Relaxed structures: SrAgAs

In SrAgAs, every Sr atom was replaced by Ca, Ba or Eu. Each began in the structure of SrAgAs, and the atoms and the lattice relaxed within its symmetry.

SrAgAs (P63/mmc), relaxed in PBE (VASP):
{"group": "P6_3/mmc", "cell": {"a": 4.569, "c": 8.474}, "sites": [["Ag", "2d", "1/3", "2/3", 0.75], ["As", "2c", "1/3", "2/3", 0.25], ["Sr", "2a", 0, 0, 0]]}

CaAgAs (P63/mmc), relaxed in PBE (VASP):
{"group": "P6_3/mmc", "cell": {"a": 4.494, "c": 7.856}, "sites": [["Ag", "2d", "1/3", "2/3", 0.75], ["As", "2c", "1/3", "2/3", 0.25], ["Ca", "2a", 0, 0, 0]]}

BaAgAs (P63/mmc), relaxed in PBE (VASP):
{"group": "P6_3/mmc", "cell": {"a": 4.654, "c": 9.062}, "sites": [["Ag", "2d", "1/3", "2/3", 0.75], ["As", "2c", "1/3", "2/3", 0.25], ["Ba", "2a", 0, 0, 0]]}

BaAgAs (P63/mmc), held on the lattice of SrAgAs, relaxed in PBE (VASP):
{"group": "P6_3/mmc", "cell": {"a": 4.57, "c": 8.467}, "sites": [["Ag", "2d", "1/3", "2/3", 0.75], ["As", "2c", "1/3", "2/3", 0.25], ["Ba", "2a", 0, 0, 0]]}

BaAgAs (P63/mmc), held on the lattice of SrAgAs, relaxed in r2SCAN (VASP):
{"group": "P6_3/mmc", "cell": {"a": 4.537, "c": 8.392}, "sites": [["Ag", "2d", "1/3", "2/3", 0.75], ["As", "2c", "1/3", "2/3", 0.25], ["Ba", "2a", 0, 0, 0]]}
